Relaxed structures: SiSe2F5

In SiSe2F5, every Se atom was replaced by S or Te. Each began in the structure of SiSe2F5, and the atoms and the lattice relaxed within its symmetry.

SiSe2F5 (C2/m), relaxed in LDA (CP2K):
{"group": "C2/m", "cell": {"a": 13.567, "b": 3.513, "c": 5.02, "beta": 95.15}, "sites": [["F", "2b", 0, 0.5, 0], ["F", "4i", 0.0591, 0, 0.3056], ["F", "4i", 0.1069, 0, 0.8706], ["Se", "4i", 0.192, 0.5, 0.483], ["Si", "2a", 0, 0, 0]]}

SiS2F5 (C2/m), unstable to distortion according to a learned potential, relaxed in LDA (CP2K):
{"group": "C2/m", "cell": {"a": 12.507, "b": 3.394, "c": 5.123, "beta": 93.99}, "sites": [["F", "2b", 0, 0.5, 0], ["F", "4i", 0.0588, 0, 0.3002], ["F", "4i", 0.1195, 0, 0.8783], ["S", "4i", 0.2002, 0.5, 0.5096], ["Si", "2a", 0, 0, 0]]}

SiTe2F5 (C2/m), unstable to distortion according to a learned potential, relaxed in rVV10 (our DFT code):
{"group": "C2/m", "cell": {"a": 11.813, "b": 3.795, "c": 6.208, "beta": 91.6}, "sites": [["F", "2b", 0, 0.5, 0], ["F", "4i", 0.001, 0, 0.2723], ["F", "4i", 0.1402, 0, 0.0028], ["Si", "2a", 0, 0, 0], ["Te", "4i", 0.1788, 0.5, 0.5762]]}

SiTe2F5 (C2/m), unstable to distortion according to a learned potential, relaxed in LDA (CP2K):
{"group": "C2/m", "cell": {"a": 11.358, "b": 3.72, "c": 6.086, "beta": 91.54}, "sites": [["F", "2b", 0, 0.5, 0], ["F", "4i", 0.0004, 0, 0.2737], ["F", "4i", 0.1433, 0, 0.003], ["Si", "2a", 0, 0, 0], ["Te", "4i", 0.1779, 0.5, 0.581]]}

SiS2F5 (C2/m), held on the lattice of SiSe2F5, relaxed in r2SCAN+D3(BJ) (our DFT code):
{"group": "C2/m", "cell": {"a": 13.642, "b": 3.516, "c": 5.24, "beta": 95.01}, "sites": [["F", "2b", 0, 0.5, 0], ["F", "4i", 0.0661, 0, 0.2833], ["F", "4i", 0.1033, 0, 0.8551], ["S", "4i", 0.2039, 0.5, 0.4936], ["Si", "2a", 0, 0, 0]]}

SiS2F5 (C2/m), held on the lattice of SiSe2F5, relaxed in rVV10 (our DFT code):
{"group": "C2/m", "cell": {"a": 13.719, "b": 3.587, "c": 5.265, "beta": 94.78}, "sites": [["F", "2b", 0, 0.5, 0], ["F", "4i", 0.0665, 0, 0.2857], ["F", "4i", 0.1043, 0, 0.8534], ["S", "4i", 0.2037, 0.5, 0.4925], ["Si", "2a", 0, 0, 0]]}

SiS2F5 (C2/m), held on the lattice of SiSe2F5, relaxed in LDA (CP2K):
{"group": "C2/m", "cell": {"a": 13.568, "b": 3.513, "c": 5.019, "beta": 95.12}, "sites": [["F", "2b", 0, 0.5, 0], ["F", "4i", 0.0685, 0, 0.2921], ["F", "4i", 0.1026, 0, 0.844], ["S", "4i", 0.2039, 0.5, 0.4954], ["Si", "2a", 0, 0, 0]]}
